Relaxed structures: CoNiCu

A uniaxial stress strained CoNiCu along [110]. Positive strain is tensile. The atoms and the rest of the lattice relaxed, so that the only stress is the imposed one.

CoNiCu (I4mm), -1% uniaxial strain along [110], spin-polarized, relaxed in PBEsol:
{"group": "Fmm2", "cell": {"a": 3.451, "b": 3.498, "c": 10.62}, "sites": [["Co", "4a", 0, 0, 0.3285], ["Cu", "4a", 0, 0, 0.0004], ["Ni", "4a", 0, 0, 0.6711]]}

CoNiCu (I4mm), -0.5% uniaxial strain along [110], spin-polarized, relaxed in PBEsol:
{"group": "Fmm2", "cell": {"a": 3.468, "b": 3.492, "c": 10.597}, "sites": [["Co", "4a", 0, 0, 0.3285], ["Cu", "4a", 0, 0, 0.0004], ["Ni", "4a", 0, 0, 0.6711]]}

CoNiCu (I4mm), +0.5% uniaxial strain along [110], spin-polarized, relaxed in PBEsol:
{"group": "Fmm2", "cell": {"a": 3.48, "b": 3.503, "c": 10.554}, "sites": [["Co", "4a", 0, 0, 0.6715], ["Cu", "4a", 0, 0, 0.9997], ["Ni", "4a", 0, 0, 0.3288]]}

CoNiCu (I4mm), +1% uniaxial strain along [110], spin-polarized, relaxed in PBEsol:
{"group": "Fmm2", "cell": {"a": 3.474, "b": 3.521, "c": 10.533}, "sites": [["Co", "4a", 0, 0, 0.6715], ["Cu", "4a", 0, 0, 0.9997], ["Ni", "4a", 0, 0, 0.3288]]}

CoNiCu (I4mm), +1% uniaxial strain along [110], other dimensions held, spin-polarized, relaxed in PBEsol:
{"group": "Fmm2", "cell": {"a": 3.486, "b": 3.521, "c": 10.575}, "sites": [["Co", "4a", 0, 0, 0.6716], ["Cu", "4a", 0, 0, 0.9996], ["Ni", "4a", 0, 0, 0.3287]]}
